Relaxed structures: LaYSc2O6

In LaYSc2O6, every Sc atom was replaced by Al, Ti or Lu. Each began in the structure of LaYSc2O6, and the atoms and the lattice relaxed within its symmetry.

LaYLu2O6 (Pm), relaxed in PBE (VASP):
{"group": "Pm", "cell": {"a": 5.926, "b": 3.663, "c": 6.543, "beta": 91.05}, "sites": [["La", "1b", 0.2298, 0.5, 0.6571], ["Lu", "1a", 0.2486, 0, 0.1688], ["Lu", "1a", 0.7326, 0, 0.8544], ["O", "1a", 0.0117, 0, 0.4611], ["O", "1a", 0.3574, 0, 0.8456], ["O", "1a", 0.6385, 0, 0.1671], ["O", "1b", 0.3628, 0.5, 0.3258], ["O", "1b", 0.6773, 0.5, 0.6715], ["O", "1b", 0.9905, 0.5, 0.0184], ["Y", "1b", 0.7508, 0.5, 0.33]]}

LaYTi2O6 (Pm), held on the lattice of LaYSc2O6, spin-polarized, relaxed in PBE (VASP):
{"group": "Pm", "cell": {"a": 6.163, "b": 3.639, "c": 6.199, "beta": 94.15}, "sites": [["La", "1b", 0.1559, 0.5, 0.3139], ["O", "1a", 0.001, 0, 0.578], ["O", "1a", 0.3459, 0, 0.1572], ["O", "1a", 0.6646, 0, 0.8828], ["O", "1b", 0.0686, 0.5, 0.9241], ["O", "1b", 0.3794, 0.5, 0.6592], ["O", "1b", 0.7203, 0.5, 0.2968], ["Ti", "1a", 0.2388, 0, 0.8122], ["Ti", "1a", 0.6611, 0, 0.1768], ["Y", "1b", 0.7644, 0.5, 0.699]]}
